Crystal record: YVAs4 (Pmn21)

The starting structure is that of ZrAs2 (Pnma), with Zr replaced by equal parts of Y and V in one ordered arrangement.

The geometry is from LDA (Quantum ESPRESSO, 40 Ry cutoff) under symmetry constraints. Values from the machine-learned potential PET-OMat-S follow a separate relaxation.

Computing times, on virtual CPUs of a shared server
Method | k-points | One run
LDA (Quantum ESPRESSO) | 8×4×4 | 2.6 min on 8 CPUs
PET-OMat-S | n/a | under 1 s on 1 CPU
One run is the wall time to compute the 12-atom cell from scratch, at fixed geometry with those k-points, plus any analysis of its bands, orbitals and charges, which differs between methods.

The density of states is a broadened average over interpolated bands, and can be 20% or more from the value at the Fermi level itself.

The crystal is orthorhombic, Pmn21 (No. 31), with a = 3.536 Å, b = 7.074 Å, c = 8.560 Å. Its sites are V 2a (0, 0.524, 0.162); As 2a (0, 0.178, 0.057), 2a (0, 0.599, 0.456), 2a (0, 0.215, 0.638), 2a (0, 0.661, 0.847); Y 2a (0, 0.997, 0.341).

Property | LDA | PET-OMat-S
Formation energy (eV/atom) | −0.600 | −0.516
Volume per atom (Å³) | 17.84 | 18.93
Bulk modulus (GPa) | n/a | 88
Density of states within 0.4 eV of E_F (states/eV per atom) | 0.36 | n/a

It has no band gap in LDA, and the states at the Fermi level are mainly V d and As p.

At 0 K, PET-OMat-S finds no imaginary vibration in a supercell of 24 atoms.